Relaxed structures: Hf2S

Films of Hf2S with (10-10) faces were cut to different thicknesses. Each has the bulk's composition, and bare surfaces. The in-plane lattice was held at the bulk's, and all atoms relaxed.

The (10-10) surface of Hf2S (P63/mmc), 5.9 Å film, relaxed in PBE (Quantum ESPRESSO):
12
Lattice="3.3859 0 0 0 11.8126 0 0 0 17.8825" pbc="T T F"
Hf 0 1.425 6.702
Hf 0 4.481 6.702
S 1.693 8.859 7.214
S 1.693 2.953 7.797
Hf 0 7.107 8.289
Hf 0 10.612 8.289
Hf 1.693 1.201 9.594
Hf 1.693 4.705 9.594
S 0 8.859 10.086
S 0 2.953 10.668
Hf 1.693 7.332 11.181
Hf 1.693 10.387 11.181

The (10-10) surface of Hf2S (P63/mmc), 8.8 Å film, relaxed in PBE (Quantum ESPRESSO):
18
Lattice="3.3859 0 0 0 11.8126 0 0 0 20.8119" pbc="T T F"
Hf 0 1.409 6.62
Hf 0 4.497 6.62
S 1.693 8.859 7.309
S 1.693 2.953 7.69
Hf 0 7.098 8.314
Hf 0 10.621 8.314
Hf 1.693 1.187 9.502
Hf 1.693 4.719 9.502
S 0 8.859 10.282
S 0 2.953 10.53
Hf 1.693 7.093 11.31
Hf 1.693 10.626 11.31
Hf 0 1.192 12.498
Hf 0 4.715 12.498
S 1.693 8.859 13.122
S 1.693 2.953 13.503
Hf 0 7.316 14.192
Hf 0 10.403 14.192

The (10-10) surface of Hf2S (P63/mmc), 11.7 Å film, relaxed in PBE (Quantum ESPRESSO):
24
Lattice="3.3859 0 0 0 11.8126 0 0 0 23.7414" pbc="T T F"
Hf 0 1.395 6.608
Hf 0 4.512 6.608
S 1.693 8.859 7.334
S 1.693 2.953 7.656
Hf 0 7.101 8.334
Hf 0 10.618 8.334
Hf 1.693 1.178 9.464
Hf 1.693 4.729 9.464
S 0 8.859 10.318
S 0 2.953 10.472
Hf 1.693 7.091 11.331
Hf 1.693 10.628 11.331
Hf 0 1.185 12.411
Hf 0 4.722 12.411
S 1.693 8.859 13.269
S 1.693 2.953 13.423
Hf 0 7.084 14.277
Hf 0 10.635 14.277
Hf 1.693 1.194 15.408
Hf 1.693 4.712 15.408
S 0 8.859 16.086
S 0 2.953 16.408
Hf 1.693 7.301 17.134
Hf 1.693 10.418 17.134
